Relaxed structures: CdSnSb2

One point defect at a time was put into CdSnSb2: Sb vacancy (next to 1 Cd and 3 Sn); Cd-on-Sb antisite (next to 3 Cd and 1 Sn). The perfect cell has 28 atoms. Its lattice was held, and the atoms relaxed.

CdSnSb2 (R3m), relaxed in PBEsol (VASP):
{"group": "R3m", "cell": {"a": 4.622, "c": 22.293}, "sites": [["Cd", "3a", 0, 0, 0.4914], ["Sb", "3a", 0, 0, 0.1316], ["Sb", "3a", 0, 0, 0.6205], ["Sn", "3a", 0, 0, 0.0065]]}

A neutral Sb vacancy (next to 1 Cd and 3 Sn) in CdSnSb2 (R3m), 28-atom cell, relaxed in PBEsol (VASP):
{"group": "R3", "cell": {"a": 12.229, "c": 22.293}, "sites": [["Cd", "3a", 0, 0, 0.9062], ["Cd", "9b", 0.0471, 0.8081, 0.5917], ["Cd", "9b", 0.1502, 0.4414, 0.9264], ["Sb", "3a", 0, 0, 0.5614], ["Sb", "9b", 0.0451, 0.8066, 0.2185], ["Sb", "9b", 0.0473, 0.8029, 0.7201], ["Sb", "9b", 0.1345, 0.4246, 0.5612], ["Sb", "9b", 0.1453, 0.4246, 0.0536], ["Sn", "3a", 0, 0, 0.4364], ["Sn", "9b", 0.0396, 0.8409, 0.0927], ["Sn", "9b", 0.1413, 0.4283, 0.4349]]}

A neutral Cd-on-Sb antisite (next to 3 Cd and 1 Sn) in CdSnSb2 (R3m), 28-atom cell, relaxed in PBEsol (VASP):
{"group": "R3", "cell": {"a": 12.229, "c": 22.293}, "sites": [["Cd", "3a", 0, 0, 0.1759], ["Cd", "3a", 0, 0, 0.4879], ["Cd", "9b", 0.0498, 0.7959, 0.1572], ["Cd", "9b", 0.1539, 0.425, 0.4936], ["Sb", "3a", 0, 0, 0.6167], ["Sb", "9b", 0.0475, 0.8095, 0.2855], ["Sb", "9b", 0.0614, 0.8217, 0.7933], ["Sb", "9b", 0.1384, 0.428, 0.1267], ["Sb", "9b", 0.1555, 0.4442, 0.6213], ["Sn", "3a", 0, 0, 0.0288], ["Sn", "9b", 0.0535, 0.8129, 0.668], ["Sn", "9b", 0.1385, 0.4239, 0.0013]]}
